Relaxed structures: CaAuAl

Films of CaAuAl with (10-10) faces were cut to different thicknesses. Each has the bulk's composition, and bare surfaces. Indices refer to the conventional cell of the ordered crystal (P-62m). The in-plane lattice was held at the bulk's, and all atoms relaxed.

CaAuAl (P-62m), relaxed in PBEsol (VASP):
{"group": "P-62m", "cell": {"a": 7.125, "c": 4.262}, "sites": [["Al", "3g", 0, 0.2364, 0.5], ["Au", "1a", 0, 0, 0], ["Au", "2d", "1/3", "2/3", 0.5], ["Ca", "3f", 0, 0.5832, 0]]}

CaAuAl (P-62m), relaxed in SOGGA (VASP):
{"group": "P-62m", "cell": {"a": 7.101, "c": 4.258}, "sites": [["Al", "3g", 0, 0.2363, 0.5], ["Au", "1a", 0, 0, 0], ["Au", "2d", "1/3", "2/3", 0.5], ["Ca", "3f", 0, 0.5828, 0]]}

The (10-10) surface of CaAuAl (P-62m), 6.2 Å film, relaxed in r2SCAN (VASP):
9
Lattice="4.2767 0 0 0 7.1953 0 0 0 18.1442" pbc="T T F"
Ca 0 5.087 6.526
Au 2.138 0.038 7.221
Al 2.138 2.673 7.681
Ca 0 0.662 9.072
Au 0 3.674 9.072
Al 2.138 5.251 9.072
Al 2.138 2.673 10.463
Au 2.138 0.038 10.923
Ca 0 5.087 11.618

The (10-10) surface of CaAuAl (P-62m), 6.2 Å film, relaxed in PBEsol (VASP):
9
Lattice="4.2614 0 0 0 7.1255 0 0 0 18.1442" pbc="T T F"
Ca 0 5.05 6.547
Au 2.131 0.033 7.228
Al 2.131 2.638 7.674
Ca 0 0.64 9.072
Au 0 3.638 9.072
Al 2.131 5.218 9.072
Al 2.131 2.638 10.47
Au 2.131 0.033 10.917
Ca 0 5.05 11.597

The (10-10) surface of CaAuAl (P-62m), 6.2 Å film, relaxed in SOGGA (VASP):
9
Lattice="4.2587 0 0 0 7.0999 0 0 0 18.1442" pbc="T T F"
Ca 0 5.029 6.55
Au 2.129 0.038 7.231
Al 2.129 2.631 7.682
Ca 0 0.632 9.072
Au 0 3.623 9.072
Al 2.129 5.199 9.072
Al 2.129 2.631 10.463
Au 2.129 0.038 10.913
Ca 0 5.029 11.595

The (10-10) surface of CaAuAl (P-62m), 12.3 Å film, relaxed in r2SCAN (VASP):
18
Lattice="4.2767 0 0 0 7.1953 0 0 0 24.3148" pbc="T T F"
Ca 0 5.001 6.481
Au 2.138 0.031 7.197
Al 2.138 2.702 7.64
Al 2.138 5.251 8.991
Ca 0 0.628 9.055
Au 0 3.621 9.101
Al 2.138 2.77 10.513
Au 2.138 0.033 11.134
Ca 0 5.145 11.633
Ca 0 1.548 12.682
Au 2.138 3.631 13.181
Al 2.138 6.368 13.802
Au 0 0.024 15.214
Al 2.138 1.654 15.324
Ca 0 4.226 15.26
Al 2.138 6.3 16.675
Au 2.138 3.629 17.117
Ca 0 1.404 17.834

The (10-10) surface of CaAuAl (P-62m), 12.3 Å film, relaxed in PBEsol (VASP):
18
Lattice="4.2614 0 0 0 7.1255 0 0 0 24.3148" pbc="T T F"
Ca 0 4.988 6.537
Au 2.131 0.033 7.233
Al 2.131 2.667 7.666
Al 2.131 5.222 9.043
Ca 0 0.614 9.082
Au 0 3.584 9.112
Al 2.131 2.729 10.55
Au 2.131 0.02 11.132
Ca 0 5.081 11.64
Ca 0 1.518 12.675
Au 2.131 3.583 13.183
Al 2.131 6.292 13.765
Au 0 0.022 15.203
Ca 0 4.177 15.233
Al 2.131 1.66 15.272
Al 2.131 6.229 16.649
Au 2.131 3.596 17.082
Ca 0 1.426 17.778

The (10-10) surface of CaAuAl (P-62m), 12.3 Å film, relaxed in SOGGA (VASP):
18
Lattice="4.2587 0 0 0 7.0999 0 0 0 24.3148" pbc="T T F"
Ca 0 4.965 6.551
Au 2.129 0.038 7.244
Al 2.129 2.657 7.693
Ca 0 0.607 9.09
Au 0 3.572 9.125
Al 2.129 5.205 9.056
Al 2.129 2.72 10.558
Au 2.129 0.02 11.13
Ca 0 5.065 11.647
Ca 0 1.515 12.668
Au 2.129 3.57 13.185
Al 2.129 6.27 13.757
Au 0 0.022 15.19
Ca 0 4.157 15.225
Al 2.129 1.655 15.259
Al 2.129 6.207 16.622
Au 2.129 3.588 17.071
Ca 0 1.415 17.764

The (10-10) surface of CaAuAl (P-62m), 18.5 Å film, relaxed in r2SCAN (VASP):
27
Lattice="4.2767 0 0 0 7.1953 0 0 0 30.4855" pbc="T T F"
Ca 0 5.011 6.45
Au 2.138 0.022 7.138
Al 2.138 2.688 7.642
Ca 0 0.621 9.014
Al 2.138 5.251 8.969
Au 0 3.627 9.05
Al 2.138 2.752 10.479
Au 2.138 0.015 11.082
Ca 0 5.126 11.609
Ca 0 1.521 12.651
Au 2.138 3.616 13.143
Al 2.138 6.378 13.786
Al 2.138 1.691 15.243
Ca 0 4.203 15.243
Au 0 7.191 15.243
Al 2.138 6.378 16.7
Au 2.138 3.616 17.343
Ca 0 1.521 17.834
Ca 0 5.126 18.877
Au 2.138 0.015 19.403
Al 2.138 2.752 20.007
Au 0 3.627 21.435
Ca 0 0.621 21.472
Al 2.138 5.251 21.516
Al 2.138 2.688 22.844
Au 2.138 0.022 23.348
Ca 0 5.011 24.035

The (10-10) surface of CaAuAl (P-62m), 18.5 Å film, relaxed in PBEsol (VASP):
27
Lattice="4.2614 0 0 0 7.1255 0 0 0 30.4855" pbc="T T F"
Ca 0 4.987 6.56
Au 2.131 0.024 7.227
Al 2.131 2.656 7.706
Ca 0 0.611 9.085
Au 0 3.588 9.12
Al 2.131 5.221 9.063
Al 2.131 2.715 10.554
Au 2.131 0.008 11.128
Ca 0 5.073 11.658
Ca 0 1.503 12.681
Au 2.131 3.573 13.176
Al 2.131 6.305 13.783
Al 2.131 1.695 15.243
Ca 0 4.162 15.243
Au 0 7.12 15.243
Al 2.131 6.305 16.703
Au 2.131 3.573 17.31
Ca 0 1.503 17.805
Ca 0 5.073 18.827
Au 2.131 0.008 19.357
Al 2.131 2.715 19.932
Ca 0 0.611 21.4
Au 0 3.588 21.366
Al 2.131 5.221 21.422
Al 2.131 2.656 22.779
Au 2.131 0.024 23.258
Ca 0 4.987 23.925

The (10-10) surface of CaAuAl (P-62m), 18.5 Å film, relaxed in SOGGA (VASP):
27
Lattice="4.2587 0 0 0 7.0999 0 0 0 30.4855" pbc="T T F"
Ca 0 4.964 6.583
Au 2.129 0.029 7.246
Al 2.129 2.647 7.739
Ca 0 0.603 9.103
Au 0 3.574 9.142
Al 2.129 5.203 9.084
Al 2.129 2.707 10.571
Au 2.129 0.007 11.138
Ca 0 5.056 11.673
Ca 0 1.499 12.686
Au 2.129 3.561 13.184
Al 2.129 6.284 13.789
Al 2.129 1.689 15.243
Ca 0 4.145 15.243
Au 0 7.097 15.243
Al 2.129 6.284 16.697
Au 2.129 3.561 17.302
Ca 0 1.499 17.8
Ca 0 5.056 18.812
Au 2.129 0.007 19.347
Al 2.129 2.707 19.914
Au 0 3.574 21.344
Ca 0 0.603 21.383
Al 2.129 5.203 21.402
Al 2.129 2.647 22.747
Au 2.129 0.029 23.239
Ca 0 4.964 23.903
